Relaxed structures: TiNbCSi

In TiNbCSi, every Ti atom was replaced by Cr, Zr or Hf. Each began in the structure of TiNbCSi, and the atoms and the lattice relaxed within its symmetry.

TiNbCSi (R3m), unstable to distortion according to a learned potential, relaxed in PBE (SIESTA):
{"group": "R3m", "cell": {"a": 3.09, "c": 19.977}, "sites": [["C", "3a", 0, 0, 0.7531], ["Nb", "3a", 0, 0, 0.0223], ["Si", "3a", 0, 0, 0.2486], ["Ti", "3a", 0, 0, 0.476]]}

HfNbCSi (R3m), unstable to distortion according to a learned potential, relaxed in PBEsol (VASP):
{"group": "R3m", "cell": {"a": 3.176, "c": 19.926}, "sites": [["C", "3a", 0, 0, 0.7481], ["Hf", "3a", 0, 0, 0.478], ["Nb", "3a", 0, 0, 0.021], ["Si", "3a", 0, 0, 0.2529]]}

HfNbCSi (R3m), unstable to distortion according to a learned potential, relaxed in PBE (SIESTA):
{"group": "R3m", "cell": {"a": 3.232, "c": 19.865}, "sites": [["C", "3a", 0, 0, 0.7481], ["Hf", "3a", 0, 0, 0.4784], ["Nb", "3a", 0, 0, 0.0205], ["Si", "3a", 0, 0, 0.2531]]}

HfNbCSi (R3m), held on the lattice of TiNbCSi, relaxed in PBEsol (VASP):
{"group": "R3m", "cell": {"a": 3.049, "c": 19.841}, "sites": [["C", "3a", 0, 0, 0.2518], ["Hf", "3a", 0, 0, 0.5207], ["Nb", "3a", 0, 0, 0.9798], ["Si", "3a", 0, 0, 0.7477]]}
